Relaxed structures: TiPtGe

Films of TiPtGe with (110) faces were cut to different thicknesses. Each has the bulk's composition, and bare surfaces. Indices refer to the conventional cell of the ordered crystal (F-43m). The in-plane lattice was held at the bulk's, and all atoms relaxed.

TiPtGe (F-43m), relaxed in LDA (GPAW):
{"group": "F-43m", "cell": {"a": 5.872}, "sites": [["Ge", "4b", 0, 0, 0.5], ["Pt", "4c", 0.25, 0.25, 0.25], ["Ti", "4a", 0, 0, 0]]}

The (110) surface of TiPtGe (F-43m), 4.2 Å film, relaxed in LDA (GPAW):
6
Lattice="5.8724 0 0 0 4.1524 0 0 0 15.0797" pbc="T T F"
Ge 0.055 2.076 6.423
Pt 4.386 0 6.527
Ti 2.9 2.076 6.672
Ti 5.836 0 8.407
Pt 1.45 2.076 8.553
Ge 2.991 0 8.657

The (110) surface of TiPtGe (F-43m), 6.2 Å film, relaxed in LDA (GPAW):
9
Lattice="5.8724 0 0 0 4.1524 0 0 0 17.1595" pbc="T T F"
Ti 2.924 2.076 6.518
Ge 5.863 2.076 6.459
Pt 4.383 0 6.625
Ti 0.046 0 8.58
Ge 2.911 0 8.58
Pt 1.534 2.076 8.58
Pt 4.383 0 10.534
Ti 2.924 2.076 10.641
Ge 5.863 2.076 10.701

The (110) surface of TiPtGe (F-43m), 8.3 Å film, relaxed in LDA (GPAW):
12
Lattice="5.8724 0 0 0 4.1524 0 0 0 19.2392" pbc="T T F"
Ti 2.919 2.076 6.538
Ge 5.836 2.076 6.491
Pt 4.377 0 6.622
Ti 0.039 0 8.558
Ge 2.935 0 8.606
Pt 1.511 2.076 8.584
Ge 5.871 2.076 10.633
Pt 4.447 0 10.655
Ti 2.975 2.076 10.682
Pt 1.441 2.076 12.617
Ge 2.9 0 12.749
Ti 5.855 0 12.701

The (110) surface of TiPtGe (F-43m), 10.4 Å film, relaxed in LDA (GPAW):
15
Lattice="5.8724 0 0 0 4.1524 0 0 0 21.3189" pbc="T T F"
Ti 2.914 2.076 6.53
Ge 5.821 2.076 6.502
Pt 4.37 0 6.622
Ti 0.035 0 8.567
Ge 2.933 0 8.605
Pt 1.512 2.076 8.583
Pt 4.418 0 10.659
Ge 0.017 2.076 10.659
Ti 2.969 2.076 10.659
Ge 2.933 0 12.714
Pt 1.512 2.076 12.736
Ti 0.035 0 12.752
Pt 4.37 0 14.697
Ti 2.914 2.076 14.789
Ge 5.821 2.076 14.816
